Relaxed structures: Ga4P3As

In Ga4P3As, one As atom in 4 was replaced by Si or Ge. All runs used one cell of 32 atoms, in which the atoms and the lattice relaxed.

Ga4P3As (I-42m), relaxed in r2SCAN:
{"group": "I-42m", "cell": {"a": 5.507, "c": 10.993}, "sites": [["As", "2b", 0, 0, 0.5], ["Ga", "8i", 0.244, 0.244, 0.8729], ["P", "2a", 0, 0, 0], ["P", "4d", 0, 0.5, 0.25]]}

Ga4P3As (I-42m), relaxed in r2SCAN+rVV10:
{"group": "I-42m", "cell": {"a": 5.491, "c": 10.959}, "sites": [["As", "2b", 0, 0, 0.5], ["Ga", "8i", 0.244, 0.244, 0.8729], ["P", "2a", 0, 0, 0], ["P", "4d", 0, 0.5, 0.25]]}

Si substituting for As in Ga4P3As (I-42m), 1 in 4, relaxed in r2SCAN:
{"group": "I-4m2", "cell": {"a": 7.757, "c": 22.121}, "sites": [["As", "2b", 0, 0, 0.5], ["As", "2c", 0, 0.5, 0.25], ["As", "2d", 0, 0.5, 0.75], ["Ga", "8i", 0, 0.243, 0.6868], ["Ga", "8i", 0, 0.2449, 0.1859], ["Ga", "8i", 0, 0.25, 0.9369], ["Ga", "8i", 0, 0.2566, 0.4366], ["P", "4e", 0, 0, 0.2491], ["P", "4f", 0, 0.5, 0.5004], ["P", "16j", 0.2488, 0.25, 0.625], ["Si", "2a", 0, 0, 0]]}

Si substituting for As in Ga4P3As (I-42m), 1 in 4, relaxed in PBEsol:
{"group": "I-4m2", "cell": {"a": 7.74, "c": 22.063}, "sites": [["As", "2b", 0, 0, 0.5], ["As", "2c", 0, 0.5, 0.25], ["As", "2d", 0, 0.5, 0.75], ["Ga", "8i", 0, 0.2426, 0.6868], ["Ga", "8i", 0, 0.2447, 0.1857], ["Ga", "8i", 0, 0.2501, 0.937], ["Ga", "8i", 0, 0.2569, 0.4366], ["P", "4e", 0, 0, 0.249], ["P", "4f", 0, 0.5, 0.5005], ["P", "16j", 0.2487, 0.2501, 0.625], ["Si", "2a", 0, 0, 0]]}

Si substituting for As in Ga4P3As (I-42m), 1 in 4, relaxed in r2SCAN+rVV10:
{"group": "I-4m2", "cell": {"a": 7.734, "c": 22.057}, "sites": [["As", "2b", 0, 0, 0.5], ["As", "2c", 0, 0.5, 0.25], ["As", "2d", 0, 0.5, 0.75], ["Ga", "8i", 0, 0.2429, 0.6869], ["Ga", "8i", 0, 0.2449, 0.1858], ["Ga", "8i", 0, 0.2501, 0.9369], ["Ga", "8i", 0, 0.2566, 0.4366], ["P", "4e", 0, 0, 0.249], ["P", "4f", 0, 0.5, 0.5004], ["P", "16j", 0.2487, 0.2499, 0.625], ["Si", "2a", 0, 0, 0]]}

Ge substituting for As in Ga4P3As (I-42m), 1 in 4, relaxed in r2SCAN:
{"group": "I-4m2", "cell": {"a": 7.763, "c": 22.151}, "sites": [["As", "2b", 0, 0, 0.5], ["As", "2c", 0, 0.5, 0.25], ["As", "2d", 0, 0.5, 0.75], ["Ga", "8i", 0, 0.2423, 0.6873], ["Ga", "8i", 0, 0.2452, 0.1859], ["Ga", "8i", 0, 0.253, 0.9359], ["Ga", "8i", 0, 0.2561, 0.4366], ["Ge", "2a", 0, 0, 0], ["P", "4e", 0, 0, 0.2486], ["P", "4f", 0, 0.5, 0.5002], ["P", "16j", 0.2483, 0.2492, 0.6253]]}

Ge substituting for As in Ga4P3As (I-42m), 1 in 4, relaxed in PBEsol:
{"group": "I-4m2", "cell": {"a": 7.747, "c": 22.093}, "sites": [["As", "2b", 0, 0, 0.5], ["As", "2c", 0, 0.5, 0.25], ["As", "2d", 0, 0.5, 0.75], ["Ga", "8i", 0, 0.2419, 0.6873], ["Ga", "8i", 0, 0.2451, 0.1857], ["Ga", "8i", 0, 0.2533, 0.9359], ["Ga", "8i", 0, 0.2564, 0.4366], ["Ge", "2a", 0, 0, 0], ["P", "4e", 0, 0, 0.2485], ["P", "4f", 0, 0.5, 0.5003], ["P", "16j", 0.2482, 0.2492, 0.6253]]}

Ge substituting for As in Ga4P3As (I-42m), 1 in 4, relaxed in r2SCAN+rVV10:
{"group": "I-4m2", "cell": {"a": 7.739, "c": 22.086}, "sites": [["As", "2b", 0, 0, 0.5], ["As", "2c", 0, 0.5, 0.25], ["As", "2d", 0, 0.5, 0.75], ["Ga", "8i", 0, 0.2423, 0.6873], ["Ga", "8i", 0, 0.2452, 0.1858], ["Ga", "8i", 0, 0.253, 0.9359], ["Ga", "8i", 0, 0.2561, 0.4367], ["Ge", "2a", 0, 0, 0], ["P", "4e", 0, 0, 0.2486], ["P", "4f", 0, 0.5, 0.5003], ["P", "16j", 0.2483, 0.2492, 0.6253]]}
